Relaxed structures: CuInTe2

One point defect at a time was put into CuInTe2: Te-on-In antisite; Te vacancy (next to 3 Cu and 1 In); Cu interstitial. The perfect cell has 28 atoms. Its lattice was held, and the atoms relaxed.

A neutral Te-on-In antisite in CuInTe2 (R3m), 28-atom cell, relaxed in r2SCAN:
28
Lattice="4.3933 5.0729 7.2453 -6.5899 1.2682 7.2453 2.1966 -6.3412 7.2453" pbc="T T T"
Te 0.054 -0.012 2.645
Te -2.263 -1.229 6.707
Te -0.039 2.565 6.676
Te 2.098 -1.208 7.176
Cu -2.233 1.319 7.165
Cu -0.112 -2.516 7.304
Cu 2.152 1.358 7.273
Te -2.112 1.354 9.821
Te 2.252 1.34 9.939
Te -0.057 -2.532 9.967
In -2.245 -3.893 11.191
In 2.19 -3.884 11.158
In 4.39 -0.045 11.22
In 0.022 0.068 11.163
In -2.231 3.818 11.246
In 2.296 3.903 11.201
Te -3.75 -0.399 11.733
Cu -2.279 -1.243 13.631
Te -2.266 -3.803 13.938
Te -0.035 -0.004 13.915
Te 4.339 0.047 13.959
Te -2.232 3.844 13.988
Cu 2.165 -1.254 14.444
Cu -0.051 2.526 14.399
Cu 6.502 -1.223 14.536
Te 2.195 -1.341 17.135
Te -0.018 2.365 17.053
Te -2.202 -1.294 17.166

A neutral Te-on-In antisite in CuInTe2 (R3m), 28-atom cell, relaxed in PBEsol:
28
Lattice="4.3509 5.024 7.1827 -6.5263 1.256 7.1827 2.1754 -6.2799 7.1827" pbc="T T T"
Te 0.119 -0.048 2.621
Te -0.041 2.543 6.626
Te -2.238 -1.216 6.669
Cu -2.218 1.308 7.092
Cu 2.087 -6.239 7.247
Cu -0.115 -2.503 7.245
Te 2.075 -1.201 7.15
Cu 2.126 1.345 7.215
Te -2.108 1.33 9.707
Te 2.214 1.327 9.828
Te -0.052 -2.519 9.857
In 2.194 -3.844 11.042
In -2.224 -3.852 11.102
In 4.34 -0.047 11.113
In 0.005 0.056 11.082
In -2.233 3.793 11.135
In 2.285 3.866 11.102
Te -3.696 -0.4 11.626
Cu -2.264 -1.223 13.568
Te -2.252 -3.763 13.849
Te -0.036 0.004 13.838
Te 4.299 0.036 13.857
Te -2.219 3.811 13.881
Cu 2.141 -1.242 14.336
Cu -0.056 2.517 14.27
Te -2.18 -1.262 16.917
Te -0.015 2.378 16.885
Te 2.179 -1.333 16.963

A neutral Te vacancy (next to 3 Cu and 1 In) in CuInTe2 (R3m), 28-atom cell, relaxed in r2SCAN:
{"group": "R3", "cell": {"a": 11.624, "c": 21.736}, "sites": [["Cu", "3a", 0, 0, 0.1474], ["Cu", "9b", 0.0495, 0.2362, 0.8064], ["Cu", "9b", 0.0986, 0.7269, 0.1398], ["In", "3a", 0, 0, 0.5796], ["In", "9b", 0.0489, 0.2461, 0.2987], ["In", "9b", 0.1456, 0.7206, 0.6319], ["Te", "3a", 0, 0, 0.0254], ["Te", "9b", 0.0374, 0.2335, 0.1719], ["Te", "9b", 0.0451, 0.2202, 0.6855], ["Te", "9b", 0.1432, 0.7144, 0.0241], ["Te", "9b", 0.15, 0.7157, 0.5051]]}

A neutral Te vacancy (next to 3 Cu and 1 In) in CuInTe2 (R3m), 28-atom cell, relaxed in PBEsol:
{"group": "R3", "cell": {"a": 11.511, "c": 21.548}, "sites": [["Cu", "3a", 0, 0, 0.1478], ["Cu", "9b", 0.0499, 0.236, 0.8055], ["Cu", "9b", 0.103, 0.7256, 0.1414], ["In", "3a", 0, 0, 0.5738], ["In", "9b", 0.0495, 0.2473, 0.299], ["In", "9b", 0.1458, 0.7217, 0.6326], ["Te", "3a", 0, 0, 0.027], ["Te", "9b", 0.0368, 0.2337, 0.1711], ["Te", "9b", 0.0437, 0.2134, 0.6853], ["Te", "9b", 0.1438, 0.7148, 0.0253], ["Te", "9b", 0.1508, 0.7162, 0.5045]]}

A neutral Cu interstitial in CuInTe2 (R3m), 28-atom cell, relaxed in r2SCAN:
{"group": "R3", "cell": {"a": 11.624, "c": 21.736}, "sites": [["Cu", "3a", 0, 0, 0.0031], ["Cu", "3a", 0, 0, 0.684], ["Cu", "9b", 0.0471, 0.2346, 0.671], ["Cu", "9b", 0.1558, 0.7268, 0.9999], ["In", "3a", 0, 0, 0.486], ["In", "9b", 0.0473, 0.239, 0.152], ["In", "9b", 0.1428, 0.7153, 0.4881], ["Te", "3a", 0, 0, 0.3596], ["Te", "3a", 0, 0, 0.8814], ["Te", "9b", 0.0432, 0.2359, 0.0256], ["Te", "9b", 0.0459, 0.2364, 0.5481], ["Te", "9b", 0.136, 0.7162, 0.3606], ["Te", "9b", 0.1438, 0.7136, 0.88]]}

A neutral Cu interstitial in CuInTe2 (R3m), 28-atom cell, relaxed in PBEsol:
{"group": "R3", "cell": {"a": 11.511, "c": 21.548}, "sites": [["Cu", "3a", 0, 0, 0.0033], ["Cu", "3a", 0, 0, 0.6833], ["Cu", "9b", 0.0473, 0.235, 0.671], ["Cu", "9b", 0.1554, 0.7265, 0.0002], ["In", "3a", 0, 0, 0.4861], ["In", "9b", 0.0471, 0.2391, 0.152], ["In", "9b", 0.1433, 0.7156, 0.4878], ["Te", "3a", 0, 0, 0.3587], ["Te", "3a", 0, 0, 0.8826], ["Te", "9b", 0.043, 0.2357, 0.0246], ["Te", "9b", 0.046, 0.2365, 0.5494], ["Te", "9b", 0.1353, 0.7166, 0.3594], ["Te", "9b", 0.1435, 0.7135, 0.881]]}
